Relaxed structures: Mn3Fe2Ni5

Biaxial strain was applied to Mn3Fe2Ni5 in the (001) plane. Positive strain is tensile. The atoms and the rest of the lattice relaxed, so that the only stress is the imposed one.

Mn3Fe2Ni5 (P4/mmm), -0.75% biaxial strain in the (001) plane, spin-polarized, relaxed in PBE (Quantum ESPRESSO):
{"group": "P4/mmm", "cell": {"a": 2.954, "c": 13.769}, "sites": [["Fe", "2g", 0, 0, 0.093], ["Mn", "1b", 0, 0, 0.5], ["Mn", "2g", 0, 0, 0.2929], ["Ni", "1c", 0.5, 0.5, 0], ["Ni", "2h", 0.5, 0.5, 0.1902], ["Ni", "2h", 0.5, 0.5, 0.3965]]}

Mn3Fe2Ni5 (P4/mmm), +0.75% biaxial strain in the (001) plane, spin-polarized, relaxed in PBE (Quantum ESPRESSO):
{"group": "P4/mmm", "cell": {"a": 2.999, "c": 13.512}, "sites": [["Fe", "2g", 0, 0, 0.0922], ["Mn", "1b", 0, 0, 0.5], ["Mn", "2g", 0, 0, 0.2922], ["Ni", "1c", 0.5, 0.5, 0], ["Ni", "2h", 0.5, 0.5, 0.1902], ["Ni", "2h", 0.5, 0.5, 0.3963]]}

Mn3Fe2Ni5 (P4/mmm), +1.5% biaxial strain in the (001) plane, spin-polarized, relaxed in PBE (Quantum ESPRESSO):
{"group": "P4/mmm", "cell": {"a": 3.021, "c": 13.394}, "sites": [["Fe", "2g", 0, 0, 0.092], ["Mn", "1b", 0, 0, 0.5], ["Mn", "2g", 0, 0, 0.292], ["Ni", "1c", 0.5, 0.5, 0], ["Ni", "2h", 0.5, 0.5, 0.1903], ["Ni", "2h", 0.5, 0.5, 0.3963]]}

Mn3Fe2Ni5 (P4/mmm), +1.5% biaxial strain in the (001) plane, other dimensions held, spin-polarized, relaxed in PBE (Quantum ESPRESSO):
{"group": "P4/mmm", "cell": {"a": 3.021, "c": 13.627}, "sites": [["Fe", "2g", 0, 0, 0.0919], ["Mn", "1b", 0, 0, 0.5], ["Mn", "2g", 0, 0, 0.2919], ["Ni", "1c", 0.5, 0.5, 0], ["Ni", "2h", 0.5, 0.5, 0.1896], ["Ni", "2h", 0.5, 0.5, 0.3961]]}
